Tetragonal Ba3GaO5 from first principles

This crystal was derived from Ba3AlO5 (I4/mcm) by replacing Al by Ga.

The geometry is from r2SCAN (500 eV cutoff) under symmetry constraints. Values from the hybrid HSE06, PBEsol and the machine-learned potential MACE-MPA-0 follow a separate relaxation.

Computing times, on virtual CPUs of a shared AMD EPYC server
Method | k-points | One run
r2SCAN | 7×7×7 | 2.5 min on 1 CPU
PBEsol | 7×7×7 | 95 s on 1 CPU
HSE06 | 7×7×7 | 64 s on 16 CPUs
MACE-MPA-0 | n/a | under 1 s on 1 CPU
One run is the wall time to compute the 18-atom cell from scratch, at fixed geometry with those k-points, plus any analysis of its bands, orbitals and charges, which differs between methods.

HSE06 tends to make a metal's bands too wide and its moments too large, so a GGA is often nearer to measurement. The density of states is a broadened average over interpolated bands, and can be 20% or more from the value at the Fermi level itself.

Property | Method and value
Formation energy (eV/atom) | r2SCAN gives −2.504, HSE06 gives −2.237, PBEsol gives −2.361, MACE-MPA-0 gives −2.411
Volume per atom (Å³) | r2SCAN gives 17.19, HSE06 gives 17.14, PBEsol gives 16.66, MACE-MPA-0 gives 18.12
Bulk modulus (GPa) | PBEsol gives 76, MACE-MPA-0 gives 62
Density of states within 0.4 eV of E_F (states/eV per atom) | r2SCAN gives 1.04, HSE06 gives 0.73, PBEsol gives 1.02
Shear modulus (GPa) | PBEsol gives 33, MACE-MPA-0 gives 21
Debye temperature from elasticity (K) | PBEsol gives 302, MACE-MPA-0 gives 241

It has no band gap in r2SCAN, and the states at the Fermi level are mainly O p. It has none in HSE06 either.

At 0 K, r2SCAN finds no imaginary vibration at the zone centre.

The crystal is tetragonal, I4/mcm (No. 140), with a = 7.224 Å, c = 11.854 Å. Its sites are O 4c (0, 0, 0), 16l (0.140, 0.360, 0.1514); Ga 4b (0, 1/2, 1/4); Ba 4a (0, 0, 1/4), 8h (0.326, 0.174, 0).